Relaxed structures: RbSbO2

In RbSbO2, a fraction x of the Sb atoms was replaced by Bi. Every composition used one cell of 8 atoms with 2 of these sites, and the atoms and the lattice relaxed.

RbSbO2 (C2/c), relaxed in r2SCAN+D3(BJ):
{"group": "C2/c", "cell": {"a": 7.981, "b": 8.711, "c": 5.591, "beta": 123.18}, "sites": [["O", "8f", 0.1753, 0.4512, 0.7091], ["Rb", "4e", 0, 0.1388, 0.75], ["Sb", "4e", 0, 0.4072, 0.25]]}

Rb2BiSbO4 (C2), relaxed in r2SCAN+D3(BJ):
{"group": "C2", "cell": {"a": 8.04, "b": 8.437, "c": 5.782, "beta": 123.64}, "sites": [["Bi", "2b", 0, 0.6005, 0.5], ["O", "4c", 0.1778, 0.5505, 0.9707], ["O", "4c", 0.1783, 0.4422, 0.4523], ["Rb", "2a", 0, 0.8704, 0], ["Rb", "2b", 0, 0.1392, 0.5], ["Sb", "2a", 0, 0.4046, 0]]}

RbBiO2 (C2/c), relaxed in r2SCAN+D3(BJ):
{"group": "C2/c", "cell": {"a": 8.045, "b": 8.277, "c": 5.963, "beta": 123.65}, "sites": [["Bi", "4e", 0, 0.3992, 0.25], ["O", "8f", 0.1822, 0.4393, 0.714], ["Rb", "4e", 0, 0.1318, 0.75]]}
